Computed properties of Ta4Re (I4/m)

Ta4Re was modelled from Ta4Mo (I4/m) by replacing Mo by Re.

How was it computed?
VASP relaxed the cell in r2SCAN, with PBE PAW potentials (Ta_pv, Re), a 500 eV cutoff, Gaussian smearing of 0.1 eV. A copy was also relaxed with PBEsol (GPAW) and the machine-learned potential PET-OMat-S.

Computing times, on virtual CPUs of a shared Intel Xeon server
Method | k-points | One run
r2SCAN (VASP) | 13×13×13 | not given
r2SCAN (GPAW) | 13×13×13 | 6.8 min on 8 CPUs
PBEsol (GPAW) | 13×13×13 | 2.2 min on 8 CPUs
v2-sregTM (VASP) | 13×13×13 | not given
SCAN (VASP) | 13×13×13 | not given
PET-OMat-S | n/a | under 1 s on 1 CPU
One run is the wall time to compute the 5-atom cell from scratch, at fixed geometry with those k-points, plus any analysis of its bands, orbitals and charges, which differs between methods.

The density of states is a broadened average over interpolated bands, and can be 20% or more from the value at the Fermi level itself.

Where are the atoms?
{"space_group": "I4/m (No. 87)", "abc_angstrom": [7.359, 7.359, 3.195], "angles": [90, 90, 90], "sites": [["Re", "2a", 0, 0, 0], ["Ta", "8h", 0.2085, 0.4058, 0]]}

What does the calculation predict?
Method | Formation energy (eV/atom) | Volume per atom (Å³) | Bulk modulus (GPa) | Density of states at E_F (states/eV per atom)
r2SCAN | −0.235 | 17.30 | n/a | 0.77
PBEsol | −0.191 | 16.95 | n/a | 0.79
PET-OMat-S | −0.203 | 17.51 | 215 | n/a

It has no band gap in r2SCAN, and the states at the Fermi level are mainly Ta d.

What is known of its stability?
At 0 K, PET-OMat-S finds no imaginary vibration in a supercell of 40 atoms.